Relaxed structures: Zr3N4

In Zr3N4, every Zr atom was replaced by Ti or Hf. Each began in the structure of Zr3N4, and the atoms and the lattice relaxed within its symmetry.

Zr3N4 (R-3m), relaxed in vdW-DF-cx (SIESTA):
{"group": "R-3m", "cell": {"a": 3.431, "c": 25.143}, "sites": [["N", "6c", 0, 0, 0.1323], ["N", "6c", 0, 0, 0.3785], ["Zr", "3a", 0, 0, 0], ["Zr", "6c", 0, 0, 0.2225]]}

Ti3N4 (R-3m), unstable to distortion according to a learned potential, relaxed in vdW-DF-cx (SIESTA):
{"group": "R-3m", "cell": {"a": 3.158, "c": 23.958}, "sites": [["N", "6c", 0, 0, 0.1324], ["N", "6c", 0, 0, 0.3786], ["Ti", "3a", 0, 0, 0], ["Ti", "6c", 0, 0, 0.2238]]}

Hf3N4 (R-3m), relaxed in vdW-DF-cx (SIESTA):
{"group": "R-3m", "cell": {"a": 3.394, "c": 25.072}, "sites": [["Hf", "3a", 0, 0, 0], ["Hf", "6c", 0, 0, 0.2223], ["N", "6c", 0, 0, 0.1324], ["N", "6c", 0, 0, 0.3784]]}

Ti3N4 (R-3m), held on the lattice of Zr3N4, relaxed in vdW-DF-cx (SIESTA):
{"group": "R-3m", "cell": {"a": 3.43, "c": 25.149}, "sites": [["N", "6c", 0, 0, 0.1322], ["N", "6c", 0, 0, 0.3767], ["Ti", "3a", 0, 0, 0], ["Ti", "6c", 0, 0, 0.2181]]}
